Crystal record: NiRhF6 (P-3)

NiRhF6 was modelled from NiRhF6 (R-3) by rearranging the Ni and Rh atoms into a pattern of space group P-3.

How was it computed?
VASP relaxed the cell in r2SCAN, with PBE PAW potentials (F, Ni, Rh_pv), a 520 eV cutoff, Gaussian smearing of 0.1 eV. A copy was also relaxed with PBEsol (Quantum ESPRESSO) and the machine-learned potential PET-OMat-S.

Computing times, on virtual CPUs of a shared Intel Xeon server
Method | k-points | One run
r2SCAN (VASP) | 7×7×2 | not given
r2SCAN (GPAW) | 7×7×2 | 78 min on 8 CPUs
PBEsol (Quantum ESPRESSO) | 7×7×2 | not given
OFR2 (VASP) | 7×7×2 | not given
PET-OMat-S | n/a | under 1 s on 1 CPU
One run is the wall time to compute the 24-atom cell from scratch, at fixed geometry with those k-points, plus any analysis of its bands, orbitals and charges, which differs between methods.

r2SCAN often misses the gap of magnetic compounds like this one. The spins were started parallel, and another order may lie lower.

What does the calculation predict?
Property | Method and value
Formation energy (eV/atom) | r2SCAN gives −1.893, PBEsol gives −1.561
Spin moment per atom (μB) | r2SCAN gives 0.21, PBEsol gives 0.21
Volume per atom (Å³) | r2SCAN gives 11.33, PBEsol gives 11.41, PET-OMat-S gives 12.51
Bulk modulus (GPa) | PET-OMat-S gives 36

It has no band gap in r2SCAN. PBEsol+DMFT in the program w2dynamics has no result, as its self-consistent loop didn't settle.

What is known of its stability?
At 0 K, PET-OMat-S finds no imaginary vibration at the zone centre. In r2SCAN another ordering, of space group R-3, lies 47 meV/atom lower.

Where are the atoms?
{"space_group": "P-3 (No. 147)", "abc_angstrom": [4.844, 4.844, 13.382], "angles": [90, 90, 120], "sites": [["F", "6g", 0.6506, 0.0018, 0.2557], ["F", "6g", 0.3345, 0.0019, 0.0847], ["F", "6g", 0.0188, 0.3158, 0.4222], ["Ni", "2d", 0.3333, 0.6667, 0.3433], ["Rh", "1a", 0, 0, 0], ["Rh", "2d", 0.6667, 0.3333, 0.1721], ["Ni", "1b", 0, 0, 0.5]]}